Relaxed structures: AlB2

In AlB2, a fraction x of the Al atoms was replaced by Ga. Every composition used one cell of 24 atoms with 8 of these sites, and the atoms and the lattice relaxed.

Al3GaB8 (Fmmm), relaxed in r2SCAN (VASP):
{"group": "Fmmm", "cell": {"a": 6.028, "b": 6.607, "c": 10.442}, "sites": [["Al", "4b", 0, 0, 0.5], ["Al", "8d", 0.25, 0, 0.25], ["B", "16j", 0.25, 0.25, 0.084], ["B", "16m", 0, 0.2463, 0.3326], ["Ga", "4a", 0, 0, 0]]}

Al3GaB8 (Fmmm), relaxed in PBEsol (VASP):
{"group": "Fmmm", "cell": {"a": 6.038, "b": 6.6, "c": 10.455}, "sites": [["Al", "4b", 0, 0, 0.5], ["Al", "8d", 0.25, 0, 0.25], ["B", "16j", 0.25, 0.25, 0.084], ["B", "16m", 0, 0.2466, 0.3327], ["Ga", "4a", 0, 0, 0]]}

AlGaB4 (Immm), relaxed in PBEsol (VASP):
{"group": "Immm", "cell": {"a": 3.032, "b": 5.248, "c": 6.694}, "sites": [["Al", "2c", 0, 0, 0.5], ["B", "8l", 0, 0.3332, 0.2466], ["Ga", "2a", 0, 0, 0]]}

AlGa7B16 (P6/mmm), unstable to distortion according to a learned potential, relaxed in PBEsol (VASP):
{"group": "P6/mmm", "cell": {"a": 6.095, "c": 6.854}, "sites": [["Al", "1a", 0, 0, 0], ["B", "4h", "1/3", "2/3", 0.2479], ["B", "12o", 0.1661, 0.3322, 0.2446], ["Ga", "1b", 0, 0, 0.5], ["Ga", "3f", 0, 0.5, 0], ["Ga", "3g", 0, 0.5, 0.5]]}

GaB2 (P6/mmm), relaxed in r2SCAN (VASP):
{"group": "P6/mmm", "cell": {"a": 3.056, "c": 3.479}, "sites": [["B", "2d", "1/3", "2/3", 0.5], ["Ga", "1a", 0, 0, 0]]}
